Crystal record: La2PtAl (Amm2)

The starting structure is a calculated one from the Alexandria database (agm003168962).

How was it computed?
Our DFT code relaxed the cell in PBEsol, with our DFT code's soft PAW datasets, plane waves to 420 eV, Gaussian smearing of 0.1 eV. A copy was also relaxed with the hybrid HSE06 (our DFT code).

Computing times, on virtual CPUs of a shared AMD EPYC server
Method | k-points | One run
PBEsol (our DFT code) | 10×10×10 | 70 s on 1 CPU
r2SCAN (our DFT code) | 10×10×10 | 48 s on 1 CPU
HSE06 (our DFT code) | 8×8×8 | 64 s on 6 CPUs
One run is the wall time to compute the 4-atom cell from scratch, at fixed geometry with those k-points, plus any analysis of its bands, orbitals and charges, which differs between methods.

The plasma energy is the unscreened one, from the bands' slopes on the Fermi surface, which was sampled on a fine grid of its own, and not on the k-mesh. It is not the plasmon's energy, which is shifted by transitions between bands. Among metals that have been measured, Drude fits to optical data mostly come within 10% of such values for simple and noble metals. They are up to about 40% lower for transition metals and their compounds, and lower still for strongly correlated ones. The mean over directions is a root mean square. Spin-orbit coupling can matter with Pt: in tests on metals with 5d elements, it lowered the plasma energy by 5% typically and 17% at most. The product ρλ of resistivity and mean free path follows from the Fermi surface alone, which was sampled on a fine grid of its own, and not on the k-mesh. It assumes one mean free path λ for all electrons, and gives neither ρ nor λ by itself. The smaller it is, the less resistivity a thin film's or wire's surfaces add. As a guide to real films it is rough: among metals that have been measured, fits to resistivity against thickness match it for some, and are larger for most, at times tenfold. The mean over directions is a harmonic one. Spin-orbit coupling can matter with Pt: in tests on W and Pt, it raised ρλ by 10 to 25%. HSE06 tends to make a metal's bands too wide and its moments too large, so a GGA is often nearer to measurement.

Where are the atoms?
The crystal is orthorhombic (Amm2). Its primitive cell in POSCAR format:
La2PtAl
1.0
4.2387 0 0
0 2.2998 5.3165
0 -2.2998 5.3165
Al La Pt
1 2 1
Direct
0.5 0.4106 0.4106
0 0.0011 0.0011
0.5 0.7072 0.7072
0 0.2778 0.2778

What does the calculation predict?
Property | Method and value
Formation energy (eV/atom) | PBEsol gives −0.697, HSE06 gives −0.839
Volume per atom (Å³) | PBEsol gives 25.91, HSE06 gives 27.25
Drude plasma energy (mean over directions), in eV | PBEsol gives 3.08
Resistivity times mean free path, ρλ (mean over directions), in 10⁻¹⁶ Ω m² | PBEsol gives 15.6

It has no band gap in PBEsol, and the states at the Fermi level are mainly La d. It has none in HSE06 either. PBEsol in the program GPAW has no result, as it didn't converge within the allowed steps.

What is known of its stability?
At 0 K, PBEsol finds an imaginary vibration in a supercell of 108 atoms, which may only come from too few k-points.